Trigonal SrGeF6 from first principles

The starting structure is a calculated one, made by putting other elements into a structure from the Materials Project or the Crystallography Open Database and relaxing it with the learned potential PET-OMat.

Structure relaxed by PBEsol in the program Quantum ESPRESSO. Relaxed separately: the hybrid HSE06 (VASP) and the machine-learned potential SevenNet-0.

Computing times, on virtual CPUs of a shared Intel Xeon server
Method | k-points | One run
PBEsol (Quantum ESPRESSO) | 6×6×6 | 4 min on 2 CPUs
rMGGAC (VASP) | 6×6×6 | not given
r2SCAN (GPAW) | 6×6×6 | not given
M05-2X (VASP) | 3×3×3 | not given
HSE06 (VASP) | 3×3×3 | not given
SevenNet-0 | n/a | under 1 s on 1 CPU
One run is the wall time to compute the 8-atom cell from scratch, at fixed geometry with those k-points, plus any analysis of its bands, orbitals and charges, which differs between methods. Semilocal runs correct the energies, forces and stresses of HSE06 (VASP) for a coarse k-mesh, and a single run's time leaves them out.

The HSE06 k-mesh is coarse, which can put its gap about 0.05 eV off.

The crystal is trigonal (R-3). Its primitive cell in fractional coordinates:
a, b, c = 5.816, 5.816, 5.816 Å; α, β, γ = 56.58°, 56.58°, 56.58°
F 0.7055 0.1713 0.4081
F 0.2945 0.8287 0.5919
F 0.1713 0.4081 0.7055
F 0.8287 0.5919 0.2945
F 0.4081 0.7055 0.1713
F 0.5919 0.2945 0.8287
Ge 0.5 0.5 0.5
Sr 0 0 0

Sr has 6 F at 2.41 Å; Ge has 6 F at 1.81 Å.

At 0 K, local-orbital LDA in the program SIESTA finds no imaginary vibration at the zone centre.

Property | PBEsol | HSE06 | SevenNet-0
Band gap (eV) | 6.30 | 8.74 | n/a
Formation energy (eV/atom) | −3.129 | −3.216 | −3.037
Volume per atom (Å³) | 16.02 | 17.62 | 17.34
Bulk modulus (GPa) | n/a | n/a | 9
Harmonic-mean electron mass (m_e) | 0.676 | 0.612 | n/a
Shear modulus (GPa) | n/a | n/a | 13

In PBEsol the gap is indirect; the valence edge is mainly F p; the conduction edge is mainly Ge s, F p and F s. Local-orbital LDA in the program SIESTA disagrees on the volume per atom, giving 12.76 Å³. M05-2X typically makes a semiconductor's gap 2.1 eV too wide. The hybrid M05-2X in the program VASP disagrees on the band gap, giving 12.82 eV.